Orthorhombic WTiC2 from first principles

This crystal was modelled from WMoC2 (Amm2; itself made from MoC by substitution) by replacing Mo by Ti.

Our DFT code relaxed the cell in r2SCAN, with our DFT code's soft PAW datasets, plane waves to 500 eV, Gaussian smearing of 0.1 eV. A copy was also relaxed with PBEsol (our DFT code).

Computing times, on virtual CPUs of a shared AMD EPYC server
Method | k-points | One run
r2SCAN (our DFT code) | 12×7×7 | 65 s on 1 CPU
PBEsol (our DFT code) | 12×7×7 | 46 s on 1 CPU
MS-PBEl (VASP) | 12×7×7 | not given
SCAN (VASP) | 12×7×7 | not given
HSE06 (our DFT code) | 10×6×6 | 81 s on 4 CPUs
PBEsol+DMFT (w2dynamics) | 14×8×8 | not given
One run is the wall time to compute the 8-atom cell from scratch, at fixed geometry with those k-points, plus any analysis of its bands, orbitals and charges, which differs between methods. DMFT's k-points and times are for primitive cells, which can have fewer atoms, and one run covers its bands and all the iterations of its loop.

The formation energy's elemental references include diamond-cubic C. The resistivity is only the part that phonons cause in a perfect, ordered crystal, by the Boltzmann equation with harmonic phonons and no thermal expansion. In tests, half of 74 compounds measured 1.1 to 2 times r2SCAN's value, or 1.2 to 2.1 times PBEsol's, in part from their defects. A quarter measured more, carbides often several times as much, and a few about a third less than was computed. Spin-orbit coupling is left out, and can matter with W: in tests with Ta, W, Re, Ir and Pt, leaving it out put the resistivity 4 to 36% low. With a mean free path under about 3 nm a real metal's resistivity begins to saturate. That is left out, and may be why PBEsol puts titanium's and vanadium's about 25% high. Vanadium's is 60% high in r2SCAN, which makes its coupling too strong. The mean over directions is the inverse of the mean conductivity, and is near a polycrystal's value.

data_WTiC2
_symmetry_space_group_name_H-M 'Amm2'
_symmetry_Int_Tables_number 38
_cell_length_a 2.95
_cell_length_b 5.565
_cell_length_c 10.29
_cell_angle_alpha 90
_cell_angle_beta 90
_cell_angle_gamma 90
loop_
_atom_site_label
_atom_site_fract_x
_atom_site_fract_y
_atom_site_fract_z
C1 0.5 0.2597 0.4168
C2 0 0.2451 0.1677
Ti1 0 0 0.4907
Ti2 0.5 0 0.7509
W1 0 0 0.0072
W2 0.5 0 0.2486

Property | r2SCAN | PBEsol
Formation energy (eV/atom) | −0.253 | −0.220
Volume per atom (Å³) | 10.56 | 10.35
Resistivity from phonons at 300 K (mean over directions), in μΩ cm | 81.4 | 75.5
Bulk modulus (GPa) | n/a | 301

It has no band gap in r2SCAN, and the states at the Fermi level are mainly Ti d and W d. It has none in HSE06 either. Dynamical mean-field theory (PBEsol+DMFT in w2dynamics; U = 3.7 eV and J = 0.57 eV on Ti d) describes the paramagnet at 600 K. Such results depend on U and J. The paramagnet is a Fermi liquid. It has a mass enhancement of 1.1 and no large unscreened d moment.

At 0 K, r2SCAN finds no imaginary vibration in a supercell of 128 atoms.